Relaxed structures: CoNiCu2

Biaxial strain was applied to CoNiCu2 in the (0001) plane. Positive strain is tensile. The atoms and the rest of the lattice relaxed, so that the only stress is the imposed one.

CoNiCu2 (P3m1), -0.8% biaxial strain in the (0001) plane, spin-polarized, relaxed in PBEsol (GPAW):
{"group": "P3m1", "cell": {"a": 2.46, "c": 16.441}, "sites": [["Co", "1a", 0, 0, 0.4377], ["Co", "1c", "2/3", "1/3", 0.5555], ["Cu", "1a", 0, 0, 0.1902], ["Cu", "1a", 0, 0, 0.6831], ["Cu", "1a", 0, 0, 0.9401], ["Cu", "1c", "2/3", "1/3", 0.8117], ["Ni", "1c", "2/3", "1/3", 0.065], ["Ni", "1c", "2/3", "1/3", 0.3167]]}

CoNiCu2 (P3m1), -1.6% biaxial strain in the (0001) plane, spin-polarized, relaxed in PBEsol (GPAW):
{"group": "P3m1", "cell": {"a": 2.441, "c": 16.525}, "sites": [["Co", "1a", 0, 0, 0.4378], ["Co", "1c", "2/3", "1/3", 0.5556], ["Cu", "1a", 0, 0, 0.1902], ["Cu", "1a", 0, 0, 0.683], ["Cu", "1a", 0, 0, 0.9401], ["Cu", "1c", "2/3", "1/3", 0.8116], ["Ni", "1c", "2/3", "1/3", 0.065], ["Ni", "1c", "2/3", "1/3", 0.3167]]}

CoNiCu2 (P3m1), -2.4% biaxial strain in the (0001) plane, spin-polarized, relaxed in PBEsol (GPAW):
{"group": "P3m1", "cell": {"a": 2.421, "c": 16.608}, "sites": [["Co", "1a", 0, 0, 0.4377], ["Co", "1c", "2/3", "1/3", 0.5555], ["Cu", "1a", 0, 0, 0.1902], ["Cu", "1a", 0, 0, 0.683], ["Cu", "1a", 0, 0, 0.9402], ["Cu", "1c", "2/3", "1/3", 0.8117], ["Ni", "1c", "2/3", "1/3", 0.065], ["Ni", "1c", "2/3", "1/3", 0.3166]]}

CoNiCu2 (P3m1), -2.4% biaxial strain in the (0001) plane, other dimensions held, spin-polarized, relaxed in PBEsol (GPAW):
{"group": "P3m1", "cell": {"a": 2.421, "c": 16.358}, "sites": [["Co", "1a", 0, 0, 0.4378], ["Co", "1c", "2/3", "1/3", 0.5561], ["Cu", "1a", 0, 0, 0.19], ["Cu", "1a", 0, 0, 0.6834], ["Cu", "1a", 0, 0, 0.9399], ["Cu", "1c", "2/3", "1/3", 0.8117], ["Ni", "1c", "2/3", "1/3", 0.0648], ["Ni", "1c", "2/3", "1/3", 0.3163]]}
